Relaxed structures: NbC

One point defect at a time was put into NbC: C vacancy (site 1 of 2); Nb vacancy (site 1 of 2). The perfect cell has 48 atoms. Its lattice was held, and the atoms relaxed.

A neutral C vacancy (site 1 of 2) in NbC (P63/mmc), 48-atom cell, relaxed in r2SCAN:
{"group": "P-3m1", "cell": {"a": 6.302, "c": 15.675}, "sites": [["C", "1b", 0, 0, 0.5], ["C", "2d", "1/3", "2/3", 0.1614], ["C", "2d", "1/3", "2/3", 0.3347], ["C", "3e", 0, 0.5, 0], ["C", "3f", 0, 0.5, 0.5], ["C", "6i", 0.1664, 0.3328, 0.665], ["C", "6i", 0.1666, 0.3333, 0.8363], ["Nb", "2c", 0, 0, 0.2476], ["Nb", "2d", "1/3", "2/3", 0.5822], ["Nb", "2d", "1/3", "2/3", 0.9172], ["Nb", "6i", 0.0015, 0.5007, 0.7501], ["Nb", "6i", 0.1668, 0.3335, 0.4157], ["Nb", "6i", 0.1704, 0.3407, 0.0848]]}

A neutral C vacancy (site 1 of 2) in NbC (P63/mmc), 48-atom cell, relaxed in PBEsol:
{"group": "P-3m1", "cell": {"a": 6.261, "c": 15.547}, "sites": [["C", "1b", 0, 0, 0.5], ["C", "2d", "1/3", "2/3", 0.1621], ["C", "2d", "1/3", "2/3", 0.3343], ["C", "3e", 0, 0.5, 0], ["C", "3f", 0, 0.5, 0.5], ["C", "6i", 0.1664, 0.3327, 0.6655], ["C", "6i", 0.1667, 0.3334, 0.8359], ["Nb", "2c", 0, 0, 0.248], ["Nb", "2d", "1/3", "2/3", 0.5829], ["Nb", "2d", "1/3", "2/3", 0.9178], ["Nb", "6i", 0.001, 0.5005, 0.7502], ["Nb", "6i", 0.1668, 0.3335, 0.4159], ["Nb", "6i", 0.1704, 0.3407, 0.0849]]}

A neutral C vacancy (site 1 of 2) in NbC (P63/mmc), 48-atom cell, relaxed in r2SCAN+SOC:
{"group": "P-3m1", "cell": {"a": 6.302, "c": 15.675}, "sites": [["C", "1b", 0, 0, 0.5], ["C", "2d", "1/3", "2/3", 0.1614], ["C", "2d", "1/3", "2/3", 0.3346], ["C", "3e", 0, 0.5, 0], ["C", "3f", 0, 0.5, 0.5], ["C", "6i", 0.1664, 0.3329, 0.665], ["C", "6i", 0.1666, 0.3332, 0.8363], ["Nb", "2c", 0, 0, 0.2476], ["Nb", "2d", "1/3", "2/3", 0.5821], ["Nb", "2d", "1/3", "2/3", 0.9172], ["Nb", "6i", 0.0015, 0.5007, 0.7501], ["Nb", "6i", 0.1667, 0.3335, 0.4157], ["Nb", "6i", 0.1704, 0.3407, 0.0848]]}

A neutral Nb vacancy (site 1 of 2) in NbC (P63/mmc), 48-atom cell, relaxed in r2SCAN:
{"group": "P-6m2", "cell": {"a": 6.302, "c": 15.675}, "sites": [["C", "2g", 0, 0, 0.249], ["C", "2h", "1/3", "2/3", 0.0825], ["C", "2i", "2/3", "1/3", 0.4141], ["C", "6n", 0.0007, 0.5003, 0.2501], ["C", "6n", 0.1667, 0.3334, 0.4143], ["C", "6n", 0.3391, 0.1695, 0.0865], ["Nb", "1b", 0, 0, 0.5], ["Nb", "2h", "1/3", "2/3", 0.3311], ["Nb", "2i", "2/3", "1/3", 0.1697], ["Nb", "3j", 0.5064, 0.0127, 0], ["Nb", "3k", 0.5002, 0.0003, 0.5], ["Nb", "6n", 0.1639, 0.3277, 0.1617], ["Nb", "6n", 0.3328, 0.1664, 0.3338]]}

A neutral Nb vacancy (site 1 of 2) in NbC (P63/mmc), 48-atom cell, relaxed in PBEsol:
{"group": "P-6m2", "cell": {"a": 6.261, "c": 15.547}, "sites": [["C", "2g", 0, 0, 0.249], ["C", "2h", "1/3", "2/3", 0.0822], ["C", "2i", "2/3", "1/3", 0.4144], ["C", "6n", 0.0003, 0.5002, 0.2498], ["C", "6n", 0.1668, 0.3336, 0.4147], ["C", "6n", 0.3369, 0.1685, 0.0852], ["Nb", "1b", 0, 0, 0.5], ["Nb", "2h", "1/3", "2/3", 0.3314], ["Nb", "2i", "2/3", "1/3", 0.1685], ["Nb", "3j", 0.505, 0.01, 0], ["Nb", "3k", 0.5003, 0.0005, 0.5], ["Nb", "6n", 0.1643, 0.3285, 0.162], ["Nb", "6n", 0.3331, 0.1665, 0.3335]]}

A neutral Nb vacancy (site 1 of 2) in NbC (P63/mmc), 48-atom cell, relaxed in r2SCAN+SOC:
{"group": "P-6m2", "cell": {"a": 6.302, "c": 15.675}, "sites": [["C", "2g", 0, 0, 0.249], ["C", "2h", "1/3", "2/3", 0.0825], ["C", "2i", "2/3", "1/3", 0.4141], ["C", "6n", 0.0007, 0.5003, 0.2501], ["C", "6n", 0.1667, 0.3334, 0.4143], ["C", "6n", 0.339, 0.1695, 0.0865], ["Nb", "1b", 0, 0, 0.5], ["Nb", "2h", "1/3", "2/3", 0.331], ["Nb", "2i", "2/3", "1/3", 0.1698], ["Nb", "3j", 0.5063, 0.0127, 0], ["Nb", "3k", 0.5001, 0.0003, 0.5], ["Nb", "6n", 0.1639, 0.3277, 0.1616], ["Nb", "6n", 0.3328, 0.1664, 0.3339]]}
